Relaxed structures: CoNiCu2

Films of CoNiCu2 with (100) faces were cut to different thicknesses. Each has the bulk's composition, and bare surfaces. The in-plane lattice was held at the bulk's, and all atoms relaxed.

The (100) surface of CoNiCu2 (I-4m2), 3.5 Å film, spin-polarized, relaxed in PBEsol (VASP):
8
Lattice="6.9676 0 0 0 3.529 0 0 0 14.7645" pbc="T T F"
Cu 5.018 0 6.309
Cu 0.2 1.764 6.297
Co 1.88 0 6.819
Ni 3.354 1.764 6.845
Ni 6.838 0 7.919
Co 5.364 1.764 7.946
Cu 3.684 0 8.468
Cu 1.534 1.764 8.455

The (100) surface of CoNiCu2 (I-4m2), 5.3 Å film, spin-polarized, relaxed in PBEsol (VASP):
12
Lattice="6.9676 0 0 0 3.529 0 0 0 16.529" pbc="T T F"
Co 1.792 0 6.544
Cu 5.206 0 6.497
Cu 0.011 1.764 6.494
Ni 3.446 1.764 6.594
Cu 3.502 0 8.264
Ni 6.961 0 8.264
Cu 1.707 1.764 8.264
Co 5.242 1.764 8.264
Ni 3.446 1.764 9.935
Co 1.792 0 9.985
Cu 5.206 0 10.032
Cu 0.011 1.764 10.035

The (100) surface of CoNiCu2 (I-4m2), 7.1 Å film, spin-polarized, relaxed in PBEsol (VASP):
16
Lattice="6.9676 0 0 0 3.529 0 0 0 18.2935" pbc="T T F"
Cu 5.179 0 6.465
Cu 0.046 1.764 6.47
Co 1.799 0 6.587
Ni 3.423 1.764 6.618
Ni 6.966 0 8.182
Co 5.232 1.764 8.173
Cu 3.486 0 8.311
Cu 1.739 1.764 8.32
Cu 5.223 0 9.974
Cu 0.002 1.764 9.982
Co 1.748 0 10.121
Ni 3.482 1.764 10.112
Ni 6.907 0 11.675
Co 5.283 1.764 11.707
Cu 3.53 0 11.824
Cu 1.695 1.764 11.828
